Relaxed structures: Ti2Mo2N3

In Ti2Mo2N3, every Mo atom was replaced by Nb, Ta or W. Each began in the structure of Ti2Mo2N3, and the atoms and the lattice relaxed within its symmetry.

Ti2Mo2N3 (I4/mmm), relaxed in LDA (VASP):
{"group": "I4/mmm", "cell": {"a": 4.18, "c": 8.263}, "sites": [["Mo", "4c", 0, 0.5, 0], ["N", "2a", 0, 0, 0], ["N", "4d", 0, 0.5, 0.25], ["Ti", "4e", 0, 0, 0.2486]]}

Ti2Mo2N3 (I4/mmm), relaxed in OFR2 (VASP):
{"group": "I4/mmm", "cell": {"a": 4.221, "c": 8.343}, "sites": [["Mo", "4c", 0, 0.5, 0], ["N", "2a", 0, 0, 0], ["N", "4d", 0, 0.5, 0.25], ["Ti", "4e", 0, 0, 0.2501]]}

Ti2Mo2N3 (I4/mmm), relaxed in HSEsol (our DFT code):
{"group": "I4/mmm", "cell": {"a": 4.176, "c": 8.254}, "sites": [["Mo", "4c", 0, 0.5, 0], ["N", "2a", 0, 0, 0], ["N", "4d", 0, 0.5, 0.25], ["Ti", "4e", 0, 0, 0.2502]]}

Ti2Mo2N3 (I4/mmm), relaxed in HSE06 (our DFT code):
{"group": "I4/mmm", "cell": {"a": 4.201, "c": 8.3}, "sites": [["Mo", "4c", 0, 0.5, 0], ["N", "2a", 0, 0, 0], ["N", "4d", 0, 0.5, 0.25], ["Ti", "4e", 0, 0, 0.2506]]}

Ti2Nb2N3 (I4/mmm), relaxed in PBEsol (our DFT code):
{"group": "I4/mmm", "cell": {"a": 4.262, "c": 8.571}, "sites": [["N", "2a", 0, 0, 0], ["N", "4d", 0, 0.5, 0.25], ["Nb", "4c", 0, 0.5, 0], ["Ti", "4e", 0, 0, 0.2374]]}

Ti2Nb2N3 (I4/mmm), relaxed in r2SCAN+SOC (our DFT code):
{"group": "I4/mmm", "cell": {"a": 4.291, "c": 8.622}, "sites": [["N", "2a", 0, 0, 0], ["N", "4d", 0, 0.5, 0.25], ["Nb", "4c", 0, 0.5, 0], ["Ti", "4e", 0, 0, 0.2386]]}

Ti2Nb2N3 (I4/mmm), relaxed in HSEsol (our DFT code):
{"group": "I4/mmm", "cell": {"a": 4.241, "c": 8.528}, "sites": [["N", "2a", 0, 0, 0], ["N", "4d", 0, 0.5, 0.25], ["Nb", "4c", 0, 0.5, 0], ["Ti", "4e", 0, 0, 0.2364]]}

Ti2Nb2N3 (I4/mmm), relaxed in HSE06 (our DFT code):
{"group": "I4/mmm", "cell": {"a": 4.267, "c": 8.572}, "sites": [["N", "2a", 0, 0, 0], ["N", "4d", 0, 0.5, 0.25], ["Nb", "4c", 0, 0.5, 0], ["Ti", "4e", 0, 0, 0.2365]]}

Ti2Ta2N3 (I4/mmm), relaxed in r2SCAN+SOC (our DFT code):
{"group": "I4/mmm", "cell": {"a": 4.298, "c": 8.501}, "sites": [["N", "2a", 0, 0, 0], ["N", "4d", 0, 0.5, 0.25], ["Ta", "4c", 0, 0.5, 0], ["Ti", "4e", 0, 0, 0.249]]}

Ti2Ta2N3 (I4/mmm), relaxed in HSEsol (our DFT code):
{"group": "I4/mmm", "cell": {"a": 4.252, "c": 8.443}, "sites": [["N", "2a", 0, 0, 0], ["N", "4d", 0, 0.5, 0.25], ["Ta", "4c", 0, 0.5, 0], ["Ti", "4e", 0, 0, 0.2452]]}

Ti2Ta2N3 (I4/mmm), relaxed in HSE06 (our DFT code):
{"group": "I4/mmm", "cell": {"a": 4.28, "c": 8.482}, "sites": [["N", "2a", 0, 0, 0], ["N", "4d", 0, 0.5, 0.25], ["Ta", "4c", 0, 0.5, 0], ["Ti", "4e", 0, 0, 0.2465]]}

Ti2W2N3 (I4/mmm), relaxed in LDA (VASP):
{"group": "I4/mmm", "cell": {"a": 4.193, "c": 8.246}, "sites": [["N", "2a", 0, 0, 0], ["N", "4d", 0, 0.5, 0.25], ["Ti", "4e", 0, 0, 0.2539], ["W", "4c", 0, 0.5, 0]]}

Ti2W2N3 (I4/mmm), relaxed in OFR2 (VASP):
{"group": "I4/mmm", "cell": {"a": 4.233, "c": 8.309}, "sites": [["N", "2a", 0, 0, 0], ["N", "4d", 0, 0.5, 0.25], ["Ti", "4e", 0, 0, 0.2572], ["W", "4c", 0, 0.5, 0]]}

Ti2W2N3 (I4/mmm), relaxed in r2SCAN+SOC (our DFT code):
{"group": "I4/mmm", "cell": {"a": 4.24, "c": 8.303}, "sites": [["N", "2a", 0, 0, 0], ["N", "4d", 0, 0.5, 0.25], ["Ti", "4e", 0, 0, 0.2588], ["W", "4c", 0, 0.5, 0]]}

Ti2W2N3 (I4/mmm), relaxed in HSEsol (our DFT code):
{"group": "I4/mmm", "cell": {"a": 4.191, "c": 8.227}, "sites": [["N", "2a", 0, 0, 0], ["N", "4d", 0, 0.5, 0.25], ["Ti", "4e", 0, 0, 0.257], ["W", "4c", 0, 0.5, 0]]}

Ti2Nb2N3 (I4/mmm), held on the lattice of Ti2Mo2N3, relaxed in r2SCAN (our DFT code):
{"group": "I4/mmm", "cell": {"a": 4.23, "c": 8.358}, "sites": [["N", "2a", 0, 0, 0], ["N", "4d", 0, 0.5, 0.25], ["Nb", "4c", 0, 0.5, 0], ["Ti", "4e", 0, 0, 0.2436]]}

Ti2Nb2N3 (I4/mmm), held on the lattice of Ti2Mo2N3, relaxed in PBEsol (our DFT code):
{"group": "I4/mmm", "cell": {"a": 4.203, "c": 8.304}, "sites": [["N", "2a", 0, 0, 0], ["N", "4d", 0, 0.5, 0.25], ["Nb", "4c", 0, 0.5, 0], ["Ti", "4e", 0, 0, 0.242]]}

Ti2Nb2N3 (I4/mmm), held on the lattice of Ti2Mo2N3, relaxed in r2SCAN+SOC (our DFT code):
{"group": "I4/mmm", "cell": {"a": 4.23, "c": 8.357}, "sites": [["N", "2a", 0, 0, 0], ["N", "4d", 0, 0.5, 0.25], ["Nb", "4c", 0, 0.5, 0], ["Ti", "4e", 0, 0, 0.2435]]}

Ti2Nb2N3 (I4/mmm), held on the lattice of Ti2Mo2N3, relaxed in HSEsol (our DFT code):
{"group": "I4/mmm", "cell": {"a": 4.176, "c": 8.254}, "sites": [["N", "2a", 0, 0, 0], ["N", "4d", 0, 0.5, 0.25], ["Nb", "4c", 0, 0.5, 0], ["Ti", "4e", 0, 0, 0.2418]]}

Ti2Nb2N3 (I4/mmm), held on the lattice of Ti2Mo2N3, relaxed in HSE06 (our DFT code):
{"group": "I4/mmm", "cell": {"a": 4.201, "c": 8.3}, "sites": [["N", "2a", 0, 0, 0], ["N", "4d", 0, 0.5, 0.25], ["Nb", "4c", 0, 0.5, 0], ["Ti", "4e", 0, 0, 0.242]]}
